Relaxed structures: Sr2NiCu3Si2

One point defect at a time was put into Sr2NiCu3Si2: Si-on-Cu antisite (site 1 of 3); Si-on-Cu antisite (site 2 of 3); B interstitial. The perfect cell has 32 atoms. Its lattice was held, and the atoms relaxed.

Sr2NiCu3Si2 (P3m1), relaxed in PBEsol:
{"group": "P3m1", "cell": {"a": 4.071, "c": 10.482}, "sites": [["Cu", "1a", 0, 0, 0.7135], ["Cu", "1b", "1/3", "2/3", 0.2113], ["Cu", "1b", "1/3", "2/3", 0.7854], ["Ni", "1a", 0, 0, 0.2808], ["Si", "1c", "2/3", "1/3", 0.2588], ["Si", "1c", "2/3", "1/3", 0.7497], ["Sr", "1a", 0, 0, 0.0022], ["Sr", "1b", "1/3", "2/3", 0.4942]]}

A neutral Si-on-Cu antisite (site 1 of 3) in Sr2NiCu3Si2 (P3m1), 32-atom cell, relaxed in r2SCAN:
{"group": "P3m1", "cell": {"a": 8.189, "c": 10.582}, "sites": [["Cu", "1c", "2/3", "1/3", 0.2119], ["Cu", "1c", "2/3", "1/3", 0.7792], ["Cu", "3d", 0.0018, 0.5009, 0.7158], ["Cu", "3d", 0.1632, 0.3264, 0.7839], ["Cu", "3d", 0.1669, 0.3337, 0.2117], ["Ni", "1a", 0, 0, 0.2744], ["Ni", "3d", 0.5004, 0.0008, 0.2804], ["Si", "1a", 0, 0, 0.6852], ["Si", "1b", "1/3", "2/3", 0.2554], ["Si", "1b", "1/3", "2/3", 0.7391], ["Si", "3d", 0.3332, 0.1666, 0.2579], ["Si", "3d", 0.3366, 0.1683, 0.7707], ["Sr", "1a", 0, 0, 0.9997], ["Sr", "1c", "2/3", "1/3", 0.4916], ["Sr", "3d", 0.0008, 0.5004, 0.005], ["Sr", "3d", 0.1671, 0.3343, 0.4905]]}

A neutral Si-on-Cu antisite (site 1 of 3) in Sr2NiCu3Si2 (P3m1), 32-atom cell, relaxed in PBEsol:
{"group": "P3m1", "cell": {"a": 8.141, "c": 10.482}, "sites": [["Cu", "1c", "2/3", "1/3", 0.2111], ["Cu", "1c", "2/3", "1/3", 0.782], ["Cu", "3d", 0.0014, 0.5007, 0.7138], ["Cu", "3d", 0.1636, 0.3271, 0.7852], ["Cu", "3d", 0.1668, 0.3336, 0.2105], ["Ni", "1a", 0, 0, 0.2766], ["Ni", "3d", 0.5003, 0.0006, 0.2811], ["Si", "1a", 0, 0, 0.6838], ["Si", "1b", "1/3", "2/3", 0.2558], ["Si", "1b", "1/3", "2/3", 0.7411], ["Si", "3d", 0.3332, 0.1666, 0.2581], ["Si", "3d", 0.3368, 0.1684, 0.7697], ["Sr", "1a", 0, 0, 0.9997], ["Sr", "1c", "2/3", "1/3", 0.4926], ["Sr", "3d", 0.0008, 0.5004, 0.0045], ["Sr", "3d", 0.1672, 0.3344, 0.4908]]}

A neutral Si-on-Cu antisite (site 2 of 3) in Sr2NiCu3Si2 (P3m1), 32-atom cell, relaxed in r2SCAN:
{"group": "P3m1", "cell": {"a": 8.189, "c": 10.582}, "sites": [["Cu", "1a", 0, 0, 0.7809], ["Cu", "1b", "1/3", "2/3", 0.7175], ["Cu", "3d", 0.0001, 0.5001, 0.7841], ["Cu", "3d", 0.3333, 0.1667, 0.7144], ["Cu", "3d", 0.5013, 0.0027, 0.2138], ["Ni", "1b", "1/3", "2/3", 0.2852], ["Ni", "3d", 0.3172, 0.1586, 0.2746], ["Si", "1a", 0, 0, 0.1916], ["Si", "1c", "2/3", "1/3", 0.2536], ["Si", "1c", "2/3", "1/3", 0.7449], ["Si", "3d", 0.1667, 0.3334, 0.7509], ["Si", "3d", 0.1698, 0.3396, 0.2715], ["Sr", "1a", 0, 0, 0.4936], ["Sr", "1b", "1/3", "2/3", 0.0044], ["Sr", "3d", 0.3335, 0.1667, 0.9978], ["Sr", "3d", 0.5009, 0.0018, 0.4968]]}

A neutral Si-on-Cu antisite (site 2 of 3) in Sr2NiCu3Si2 (P3m1), 32-atom cell, relaxed in PBEsol:
{"group": "P3m1", "cell": {"a": 8.141, "c": 10.482}, "sites": [["Cu", "1a", 0, 0, 0.7837], ["Cu", "1b", "1/3", "2/3", 0.7153], ["Cu", "3d", 0.0001, 0.5001, 0.7858], ["Cu", "3d", 0.3332, 0.1666, 0.7124], ["Cu", "3d", 0.5012, 0.0025, 0.2127], ["Ni", "1b", "1/3", "2/3", 0.2866], ["Ni", "3d", 0.3182, 0.1591, 0.2754], ["Si", "1a", 0, 0, 0.1915], ["Si", "1c", "2/3", "1/3", 0.255], ["Si", "1c", "2/3", "1/3", 0.7451], ["Si", "3d", 0.1667, 0.3333, 0.7502], ["Si", "3d", 0.1701, 0.3401, 0.2715], ["Sr", "1a", 0, 0, 0.4942], ["Sr", "1b", "1/3", "2/3", 0.0043], ["Sr", "3d", 0.3338, 0.1669, 0.9976], ["Sr", "3d", 0.501, 0.0021, 0.497]]}

A neutral B interstitial in Sr2NiCu3Si2 (P3m1), 32-atom cell, relaxed in r2SCAN:
33
Lattice="8.1887 0 0 -4.0943 7.0916 0 0 0 10.5821" pbc="T T T"
Sr 4.079 7.029 0.024
Sr -1.877 3.526 0.065
Sr 0.04 6.847 0.065
B 0.615 4.301 1.57
Cu -0.05 2.387 2.175
Cu 1.94 5.834 2.175
Cu 4.037 2.325 2.257
Cu -2.163 5.905 2.337
Si 6.079 1.147 2.725
Si 1.972 1.155 2.786
Si 4.018 4.699 2.786
Ni 1.982 3.512 2.904
Ni 3.975 7.089 2.94
Ni 4.012 0.024 3.033
Ni 6.017 3.498 3.033
Si -0.239 4.794 3.297
Sr -0.053 2.307 5.235
Sr 4.083 2.299 5.239
Sr 2.008 5.876 5.235
Sr -2.169 5.908 5.34
Cu 2.066 3.464 7.514
Cu 6.169 3.466 7.612
Cu 0.02 7 7.612
Cu 4.109 7.011 7.596
Si 2.072 1.094 7.926
Si 0.025 4.642 7.874
Si 4.121 4.643 7.926
Si 6.168 1.095 7.975
Cu 4.139 2.266 8.242
Cu 0.036 2.283 8.264
Cu -2.022 5.824 8.331
Cu 2.074 5.811 8.264
Sr 2.324 3.314 10.442

A neutral B interstitial in Sr2NiCu3Si2 (P3m1), 32-atom cell, relaxed in PBEsol:
33
Lattice="8.1411 0 0 -4.0706 7.0504 0 0 0 10.4822" pbc="T T T"
Sr 4.055 6.988 0.022
Sr -1.878 3.505 0.061
Sr 0.035 6.818 0.061
B 0.602 4.281 1.558
Cu -0.05 2.371 2.142
Cu 1.93 5.802 2.142
Cu 4.013 2.312 2.227
Cu -2.131 5.859 2.297
Si 6.047 1.138 2.698
Si 1.961 1.146 2.761
Si 3.997 4.672 2.761
Ni 1.967 3.494 2.89
Ni 3.961 7.042 2.916
Ni 3.996 0.021 3.012
Ni 5.989 3.473 3.012
Si -0.229 4.761 3.303
Sr -0.05 2.286 5.19
Sr 4.061 2.284 5.189
Sr 2.004 5.844 5.19
Sr -2.163 5.878 5.289
Cu 2.053 3.444 7.419
Cu 6.131 3.447 7.514
Cu 0.018 6.961 7.514
Cu 4.082 6.973 7.505
Si 2.058 1.09 7.843
Si 0.023 4.616 7.8
Si 4.093 4.617 7.843
Si 6.13 1.09 7.897
Cu 0.034 2.272 8.212
Cu 4.113 2.255 8.185
Cu 2.058 5.778 8.212
Cu -2.014 5.792 8.267
Sr 2.304 3.299 10.344
